Relaxed structures: GaAlSSe2

In GaAlSSe2, a fraction x of the Se atoms was replaced by Te. Every composition used one cell of 10 atoms with 4 of these sites, and the atoms and the lattice relaxed.

GaAlSSe2 (Cc), relaxed in PBEsol+D3 (GPAW):
{"group": "Cc", "cell": {"a": 6.507, "b": 11.3, "c": 6.569, "beta": 109.4}, "sites": [["Al", "4a", 0.0329, 0.2428, 0.502], ["Ga", "4a", 0.4924, 0.0869, 0.4988], ["S", "4a", 0.1294, 0.0834, 0.365], ["Se", "4a", 0.141, 0.2326, 0.8915], ["Se", "4a", 0.1744, 0.4208, 0.3904]]}

Ga2Al2S2TeSe3 (P1), relaxed in PBEsol+D3 (GPAW):
10
Lattice="-6.6683 0.0156 0.011 3.3885 5.6775 0.0525 1.0853 -1.9294 -6.3184" pbc="T T T"
Al 2.191 2.232 -6.237
Se -1.263 0.276 -3.858
S -1.29 4.255 -3.935
Se 2.158 2.4 -3.817
Ga -0.24 2.422 -3.192
Al -3.573 0.274 -3.115
S -3.558 4.212 -0.81
Se -3.736 0.293 -0.684
Te -0.113 1.95 -0.622
Ga -2.607 2.376 0.025

GaAlSTeSe (P1), relaxed in PBEsol+D3 (GPAW):
10
Lattice="-6.6573 0.0044 0.0016 3.3906 5.8364 0.0266 1.0723 -1.9434 -6.4329" pbc="T T T"
Al 2.131 2.248 -6.368
S -1.292 4.292 -4.021
Te -1.088 0.198 -3.902
Se 2.197 2.399 -3.935
Al -3.632 0.22 -3.242
Ga -0.167 2.546 -3.183
S -3.591 4.347 -0.825
Se -0.166 2.242 -0.737
Te -3.89 0.358 -0.642
Ga -2.521 2.53 -0.051

GaAlSTeSe (P1), relaxed in LDA (CP2K):
10
Lattice="-6.6725 -0.0206 -0.013 3.4204 5.8404 0.0261 1.0536 -1.9279 -6.4431" pbc="T T T"
Al 2.116 2.242 -6.385
Se 2.168 2.387 -3.959
S -1.249 4.302 -4.021
Te -1.102 0.214 -3.922
Al -3.629 0.223 -3.254
Ga -0.181 2.552 -3.195
Se -0.173 2.246 -0.759
S -3.601 4.3 -0.813
Te -3.864 0.351 -0.663
Ga -2.51 2.524 -0.056

Ga2Al2S2Te3Se (P1), relaxed in PBEsol (our DFT code):
10
Lattice="-6.9157 0.0797 -0.0274 3.4592 5.8677 -0.023 1.1061 -1.908 -6.614" pbc="T T T"
Ga -1.63 0.66 -6.603
Al 2.234 2.316 -6.628
Se -1.339 0.467 -4.154
S -1.304 4.448 -4.204
Te 2.232 2.571 -4.006
Al -3.648 0.307 -3.358
Ga -0.35 2.603 -3.381
Te -0.258 2.101 -0.776
S -3.733 4.364 -0.843
Te -3.935 0.323 -0.727

Ga2Al2S2Te3Se (P1), relaxed in PBEsol+D3 (GPAW):
10
Lattice="-6.8179 0.1005 -0.0155 3.3917 5.8036 0.0084 1.107 -1.9353 -6.5438" pbc="T T T"
Ga -1.6 0.595 -6.516
Se -1.301 0.408 -4.067
S -1.353 4.395 -4.139
Te 2.244 2.569 -3.937
Al -3.617 0.297 -3.307
Ga -0.33 2.561 -3.32
S -3.668 4.358 -0.852
Te -3.936 0.309 -0.694
Te -0.235 2.048 -0.725
Al 1.115 4.194 0.003

GaAlSTe2 (Cc), relaxed in PBEsol (our DFT code):
{"group": "Cc", "cell": {"a": 6.915, "b": 12.117, "c": 7.111, "beta": 108.86}, "sites": [["Al", "4a", 0.0422, 0.2412, 0.5029], ["Ga", "4a", 0.4785, 0.0914, 0.4941], ["S", "4a", 0.1378, 0.0932, 0.3739], ["Te", "4a", 0.1421, 0.2276, 0.8944], ["Te", "4a", 0.1697, 0.4266, 0.3823]]}

GaAlSTe2 (Cc), relaxed in PBEsol+D3 (GPAW):
{"group": "Cc", "cell": {"a": 6.88, "b": 11.878, "c": 7.047, "beta": 109.62}, "sites": [["Al", "4a", 0.0406, 0.2389, 0.5028], ["Ga", "4a", 0.4802, 0.0932, 0.4935], ["S", "4a", 0.1331, 0.0892, 0.3682], ["Te", "4a", 0.1412, 0.2213, 0.8968], ["Te", "4a", 0.1751, 0.4262, 0.3862]]}

GaAlSTe2 (Cc), relaxed in LDA (CP2K):
{"group": "Cc", "cell": {"a": 6.862, "b": 11.954, "c": 7.055, "beta": 109.19}, "sites": [["Al", "4a", 0.0415, 0.2405, 0.5028], ["Ga", "4a", 0.4785, 0.0917, 0.4939], ["S", "4a", 0.136, 0.092, 0.3721], ["Te", "4a", 0.1418, 0.2254, 0.8945], ["Te", "4a", 0.1723, 0.4263, 0.3842]]}
